Relaxed structures: ZrSi2

In ZrSi2, one Zr atom in 10 was replaced by Mo or Hf. All runs used one cell of 30 atoms, in which the atoms and the lattice relaxed.

ZrSi2 (C2/c), relaxed in PBE:
{"group": "C2/c", "cell": {"a": 3.704, "b": 14.788, "c": 3.679, "beta": 90.02}, "sites": [["Si", "4e", 0, 0.2503, 0.25], ["Si", "4e", 0, 0.4467, 0.75], ["Zr", "4e", 0, 0.1054, 0.75]]}

Mo substituting for Zr in ZrSi2 (C2/c), 1 in 10, relaxed in PBE:
30
Lattice="-3.6801 0 -7.3225 7.3673 0 -3.6649 1.84 -7.3522 3.6612" pbc="T T T"
Zr 3.677 -1.577 -8.248
Zr 1.864 -5.817 -6.392
Zr 5.506 -5.817 -6.428
Si 0.009 -3.696 -6.414
Si 3.685 -3.695 -6.41
Si -1.853 -0.773 -6.399
Si 1.873 -0.796 -6.402
Si 5.498 -0.796 -6.418
Si 0.002 -6.569 -4.577
Si -1.839 -3.686 -4.579
Si 1.843 -3.686 -4.576
Si 5.528 -3.706 -4.557
Zr 3.694 -1.577 -4.572
Zr 0.002 -1.547 -4.577
Si 3.742 -6.531 -4.524
Si 7.355 -3.7 -2.752
Si 1.857 -0.773 -2.756
Zr 1.835 -5.819 -2.723
Mo 5.525 -5.667 -2.749
Si -0.006 -3.696 -2.741
Si 3.696 -3.7 -2.745
Si 5.525 -0.743 -2.749
Si 3.75 -6.536 -0.954
Si 7.309 -6.531 -0.974
Si -0.067 -6.536 -0.878
Si 1.842 -3.673 -0.916
Si 5.522 -3.706 -0.94
Zr -0.011 -1.559 -0.918
Zr 3.695 -1.559 -0.914
Zr 1.848 -5.819 0.89

Hf substituting for Zr in ZrSi2 (C2/c), 1 in 10, relaxed in PBE:
30
Lattice="-3.7033 0 -7.3541 7.4041 0 -3.6758 1.8516 -7.3854 3.677" pbc="T T T"
Zr 3.7 -1.559 -8.274
Zr 1.851 -5.83 -6.434
Zr 5.552 -5.83 -6.434
Si 0 -3.697 -6.434
Si 3.701 -3.699 -6.434
Si -1.853 -0.788 -6.434
Si 1.855 -0.782 -6.434
Si 5.547 -0.782 -6.434
Si -0.001 -6.6 -4.596
Si 3.705 -6.591 -4.591
Si -1.851 -3.689 -4.597
Si 1.85 -3.689 -4.595
Si 5.553 -3.695 -4.591
Zr -0.001 -1.554 -4.596
Zr 3.703 -1.559 -4.594
Zr 1.85 -5.83 -2.756
Hf 5.553 -5.827 -2.757
Si -0.001 -3.697 -2.758
Si 3.707 -3.705 -2.757
Si 7.399 -3.705 -2.757
Si 1.852 -0.788 -2.758
Si 5.553 -0.782 -2.757
Si -0.005 -6.592 -0.917
Si 3.707 -6.592 -0.921
Si 7.401 -6.591 -0.922
Si 1.851 -3.689 -0.919
Si 5.553 -3.695 -0.923
Zr -0.003 -1.558 -0.92
Zr 3.705 -1.558 -0.918
Zr 1.852 -5.83 0.918
